Crystal record: HfLiAu3Hg (Cm)

HfLiAu3Hg was built from HfAu4Zn (C2/m) by replacing Zn by Hg, then replacing 25% of the Au by Li in an ordered pattern.

Method
We optimised the atoms and lattice with plane-wave PBEsol, keeping the symmetry. For comparison we relaxed it with the hybrid HSE06, the machine-learned potential MACE-MPA-0 and r2SCAN.

Computing times, on virtual CPUs of a shared AMD EPYC server
Method | k-points | One run
PBEsol | 12×12×6 | 3 min on 1 CPU
r2SCAN | 12×12×6 | 2.3 min on 1 CPU
HSE06 | 10×10×5 | 85 s on 8 CPUs
HISS | 10×10×5 | 75 s on 8 CPUs
MACE-MPA-0 | n/a | under 1 s on 1 CPU
One run is the wall time to compute the 6-atom cell from scratch, at fixed geometry with those k-points, plus any analysis of its bands, orbitals and charges, which differs between methods.

HSE06 tends to make a metal's bands too wide and its moments too large, so a GGA is often nearer to measurement. The density of states is a broadened average over interpolated bands, and can be 20% or more from the value at the Fermi level itself.

Structure
{"space_group": "Cm (No. 8)", "abc_angstrom": [9.381, 3.68, 6.558], "angles": [90, 109.98, 90], "sites": [["Hg", "2a", 0.0015, 0, 0.5096], ["Hf", "2a", 0.0008, 0, 0.0224], ["Li", "2a", 0.6678, 0, 0.8008], ["Au", "2a", 0.3141, 0, 0.1314], ["Au", "2a", 0.6663, 0, 0.3333], ["Au", "2a", 0.3495, 0, 0.7026]]}

Properties
Formation energy (eV/atom): PBEsol gives −0.355, HSE06 gives −0.331, MACE-MPA-0 gives −0.325, r2SCAN gives −0.349
Volume per atom (Å³): PBEsol gives 17.73, HSE06 gives 18.27, MACE-MPA-0 gives 18.64, r2SCAN gives 18.37
Bulk modulus (GPa): PBEsol gives 104, MACE-MPA-0 gives 78, r2SCAN gives 85
Density of states within 0.4 eV of E_F (states/eV per atom): PBEsol gives 0.36, HSE06 gives 0.30, r2SCAN gives 0.35
Shear modulus (GPa): PBEsol gives 30, MACE-MPA-0 gives 23, r2SCAN gives 24
Debye temperature from elasticity (K): PBEsol gives 180, MACE-MPA-0 gives 159, r2SCAN gives 164

It has no band gap in PBEsol. It has none in HSE06 or HISS either.

Stability
At 0 K, PBEsol finds no imaginary vibration at the zone centre.